Relaxed structures: MgCd2SnO4

In MgCd2SnO4, every Sn atom was replaced by Cu, Ge or Pb. Each began in the structure of MgCd2SnO4, and the atoms and the lattice relaxed within its symmetry.

MgCd2SnO4 (Amm2), relaxed in PBE (Quantum ESPRESSO):
{"group": "Amm2", "cell": {"a": 3.744, "b": 7.053, "c": 9.459}, "sites": [["Cd", "4d", 0, 0.2427, 0.3428], ["Mg", "2b", 0.5, 0, 0.0905], ["O", "2a", 0, 0, 0.1838], ["O", "2a", 0, 0, 0.5033], ["O", "4e", 0.5, 0.2294, 0.9711], ["Sn", "2b", 0.5, 0, 0.5947]]}

MgCd2GeO4 (Amm2), held on the lattice of MgCd2SnO4, relaxed in PBE (Quantum ESPRESSO):
{"group": "Amm2", "cell": {"a": 3.742, "b": 7.056, "c": 9.462}, "sites": [["Cd", "4d", 0, 0.2352, 0.3438], ["Ge", "2b", 0.5, 0, 0.5822], ["Mg", "2b", 0.5, 0, 0.0868], ["O", "2a", 0, 0, 0.1811], ["O", "2a", 0, 0, 0.5162], ["O", "4e", 0.5, 0.2418, 0.973]]}
